Relaxed structures: CaPt2GeSi

One point defect at a time was put into CaPt2GeSi: Pt-on-Si antisite; Pt interstitial. The perfect cell has 30 atoms. Its lattice was held, and the atoms relaxed.

A neutral Pt-on-Si antisite in CaPt2GeSi (P4/nmm), 30-atom cell, relaxed in r2SCAN:
{"group": "Cmm2", "cell": {"a": 6.052, "b": 18.155, "c": 9.869}, "sites": [["Ca", "2a", 0, 0, 0.2449], ["Ca", "2b", 0, 0.5, 0.761], ["Ca", "4e", 0, 0.1607, 0.7516], ["Ca", "4e", 0, 0.3319, 0.2529], ["Ge", "4c", 0.25, 0.25, 0.5061], ["Ge", "8f", 0.242, 0.416, 0.4932], ["Pt", "2a", 0, 0, 0.6111], ["Pt", "2a", 0, 0, 0.872], ["Pt", "2b", 0, 0.5, 0.3525], ["Pt", "4c", 0.25, 0.25, 0.0011], ["Pt", "4e", 0, 0.1682, 0.3665], ["Pt", "4e", 0, 0.3349, 0.6395], ["Pt", "8f", 0.2345, 0.4063, 0.0081], ["Si", "2b", 0, 0.5, 0.1122], ["Si", "4e", 0, 0.1671, 0.1284], ["Si", "4e", 0, 0.3285, 0.8744]]}

A neutral Pt-on-Si antisite in CaPt2GeSi (P4/nmm), 30-atom cell, relaxed in PBEsol:
{"group": "Cmm2", "cell": {"a": 5.995, "b": 17.986, "c": 9.916}, "sites": [["Ca", "2a", 0, 0, 0.2452], ["Ca", "2b", 0, 0.5, 0.7618], ["Ca", "4e", 0, 0.1612, 0.7517], ["Ca", "4e", 0, 0.3322, 0.252], ["Ge", "4c", 0.25, 0.25, 0.507], ["Ge", "8f", 0.2422, 0.4162, 0.4924], ["Pt", "2a", 0, 0, 0.6131], ["Pt", "2a", 0, 0, 0.869], ["Pt", "2b", 0, 0.5, 0.3509], ["Pt", "4c", 0.25, 0.25, 0.0017], ["Pt", "4e", 0, 0.1685, 0.3663], ["Pt", "4e", 0, 0.3356, 0.6403], ["Pt", "8f", 0.238, 0.4072, 0.0076], ["Si", "2b", 0, 0.5, 0.1135], ["Si", "4e", 0, 0.1677, 0.1307], ["Si", "4e", 0, 0.3289, 0.8736]]}

A neutral Pt interstitial in CaPt2GeSi (P4/nmm), 30-atom cell, relaxed in r2SCAN:
31
Lattice="4.2792 4.2792 0 -8.5584 4.2792 0 0 0 9.8693" pbc="T T T"
Pt 1.897 2.293 0.004
Pt -4.066 4.074 0.041
Pt -2.21 6.427 0.008
Pt -4.3 8.511 0.055
Pt -0.121 4.326 0.17
Si -4.448 6.266 1.009
Si -0.104 2.163 1.325
Si 0.016 6.361 1.329
Ca -6.442 4.263 2.337
Ca -2.166 4.238 2.525
Ca 2.103 4.277 2.513
Pt -4.306 6.404 3.337
Pt 0.034 2.065 3.653
Pt -0.116 6.431 3.662
Ge -4.457 4.368 4.791
Ge -4.13 8.426 4.812
Ge -2.173 2.123 4.911
Ge -0.026 4.248 4.861
Ge -6.357 6.335 4.907
Ge -2.27 6.478 4.924
Pt 2.399 4.206 6.138
Pt -2.449 4.322 6.151
Pt -6.421 4.278 6.465
Pt -0.022 4.228 7.283
Ca 0.018 1.639 7.441
Ca -4.347 2.549 7.41
Ca -4.299 6.406 7.509
Si -2.068 4.233 8.582
Si 2.024 4.293 8.57
Si -6.313 4.374 8.877
Pt -2.093 2.028 9.859

A neutral Pt interstitial in CaPt2GeSi (P4/nmm), 30-atom cell, relaxed in PBEsol:
31
Lattice="4.2394 4.2394 0 -8.4788 4.2394 0 0 0 9.9162" pbc="T T T"
Pt 1.886 2.273 0.008
Pt -4.037 4.044 0.046
Pt -2.181 6.362 0.014
Pt -0.118 4.284 0.147
Pt -4.267 8.435 0.056
Si -4.405 6.213 1.037
Si -0.104 2.142 1.333
Si 0.017 6.299 1.337
Ca -6.384 4.225 2.344
Ca -2.145 4.196 2.529
Ca 2.08 4.236 2.519
Pt -4.258 6.348 3.36
Pt 0.026 2.047 3.651
Pt -0.111 6.364 3.658
Ge -4.419 4.317 4.812
Ge -4.087 8.358 4.841
Ge -2.156 2.103 4.935
Ge -0.027 4.206 4.884
Ge -6.303 6.283 4.926
Ge -2.237 6.409 4.953
Pt 2.381 4.171 6.182
Pt -2.435 4.276 6.196
Pt -6.357 4.239 6.5
Pt -0.023 4.186 7.311
Ca 0.025 1.619 7.489
Ca -4.312 2.527 7.464
Ca -4.256 6.349 7.553
Si -2.061 4.198 8.612
Si 2.016 4.25 8.599
Si -6.257 4.333 8.908
Pt -2.079 2.012 9.902

A neutral Pt interstitial in CaPt2GeSi (P4/nmm), 30-atom cell, relaxed in r2SCAN+SOC:
31
Lattice="4.2619 4.2619 0 -8.5237 4.2619 0 0 0 9.9115" pbc="T T T"
Pt 1.9 2.277 0.003
Pt -4.057 4.061 0.044
Pt -2.2 6.402 0.005
Pt -4.285 8.478 0.055
Pt -0.119 4.311 0.161
Si -4.421 6.247 1.046
Si -0.097 2.157 1.336
Si 0.015 6.336 1.342
Ca -6.42 4.243 2.348
Ca -2.156 4.224 2.532
Ca 2.094 4.257 2.522
Pt -4.29 6.376 3.374
Pt 0.028 2.065 3.662
Pt -0.106 6.398 3.673
Ge -4.431 4.341 4.816
Ge -4.124 8.402 4.834
Ge -2.163 2.114 4.932
Ge -0.027 4.231 4.891
Ge -6.337 6.31 4.926
Ge -2.255 6.449 4.941
Pt 2.378 4.19 6.167
Pt -2.429 4.305 6.179
Pt -6.397 4.257 6.471
Pt -0.024 4.212 7.321
Ca -4.326 2.544 7.443
Ca 0.017 1.629 7.472
Ca -4.282 6.38 7.539
Si -2.067 4.219 8.614
Si 2.02 4.27 8.601
Si -6.294 4.351 8.886
Pt -2.083 2.019 9.902
